Relaxed structures: RuSi

In RuSi, one Ru atom in 16 was replaced by Mo or Ag. All runs used one cell of 32 atoms, in which the atoms and the lattice relaxed.

Mo substituting for Ru in RuSi (P213), 1 in 16, relaxed in r2SCAN (VASP):
{"group": "R3", "cell": {"a": 13.332, "c": 8.182}, "sites": [["Mo", "3a", 0, 0, 0.6176], ["Ru", "9b", 0.0028, 0.1266, 0.1266], ["Ru", "9b", 0.0039, 0.6275, 0.1282], ["Ru", "9b", 0.0397, 0.2099, 0.4591], ["Ru", "9b", 0.1659, 0.3336, 0.9539], ["Ru", "9b", 0.1698, 0.4602, 0.4601], ["Si", "3a", 0, 0, 0.9122], ["Si", "9b", 0.0544, 0.357, 0.6952], ["Si", "9b", 0.0559, 0.8553, 0.6988], ["Si", "9b", 0.1366, 0.1126, 0.3601], ["Si", "9b", 0.1421, 0.6952, 0.6954], ["Si", "9b", 0.1666, 0.334, 0.2461]]}

Mo substituting for Ru in RuSi (P213), 1 in 16, relaxed in PBEsol (VASP):
{"group": "R3", "cell": {"a": 13.279, "c": 8.152}, "sites": [["Mo", "3a", 0, 0, 0.6161], ["Ru", "9b", 0.0041, 0.1273, 0.127], ["Ru", "9b", 0.0055, 0.6282, 0.1291], ["Ru", "9b", 0.039, 0.2102, 0.4603], ["Ru", "9b", 0.1657, 0.3336, 0.9518], ["Ru", "9b", 0.1713, 0.4611, 0.4603], ["Si", "3a", 0, 0, 0.9118], ["Si", "9b", 0.0541, 0.3565, 0.6954], ["Si", "9b", 0.0555, 0.8546, 0.6992], ["Si", "9b", 0.1366, 0.113, 0.36], ["Si", "9b", 0.1424, 0.6953, 0.6957], ["Si", "9b", 0.1667, 0.3338, 0.2453]]}

Ag substituting for Ru in RuSi (P213), 1 in 16, relaxed in r2SCAN (VASP):
{"group": "R3", "cell": {"a": 13.313, "c": 8.228}, "sites": [["Ag", "3a", 0, 0, 0.6049], ["Ru", "9b", 0.0009, 0.4999, 0.6216], ["Ru", "9b", 0.0033, 0.1272, 0.1279], ["Ru", "9b", 0.0035, 0.6272, 0.1266], ["Ru", "9b", 0.0392, 0.2089, 0.4575], ["Ru", "9b", 0.1739, 0.4636, 0.4669], ["Si", "3a", 0, 0, 0.9141], ["Si", "9b", 0.0521, 0.3553, 0.6955], ["Si", "9b", 0.0598, 0.8563, 0.7009], ["Si", "9b", 0.1405, 0.1168, 0.3536], ["Si", "9b", 0.1426, 0.6956, 0.6949], ["Si", "9b", 0.1655, 0.3363, 0.2481]]}

Ag substituting for Ru in RuSi (P213), 1 in 16, relaxed in PBEsol (VASP):
{"group": "R3", "cell": {"a": 13.261, "c": 8.192}, "sites": [["Ag", "3a", 0, 0, 0.6028], ["Ru", "9b", 0.001, 0.4998, 0.6204], ["Ru", "9b", 0.0041, 0.1276, 0.1282], ["Ru", "9b", 0.0045, 0.6276, 0.1274], ["Ru", "9b", 0.0385, 0.2092, 0.4582], ["Ru", "9b", 0.1747, 0.464, 0.4672], ["Si", "3a", 0, 0, 0.9129], ["Si", "9b", 0.052, 0.3548, 0.6959], ["Si", "9b", 0.0587, 0.856, 0.7005], ["Si", "9b", 0.1403, 0.1171, 0.3539], ["Si", "9b", 0.1428, 0.6957, 0.6955], ["Si", "9b", 0.1658, 0.3362, 0.2475]]}
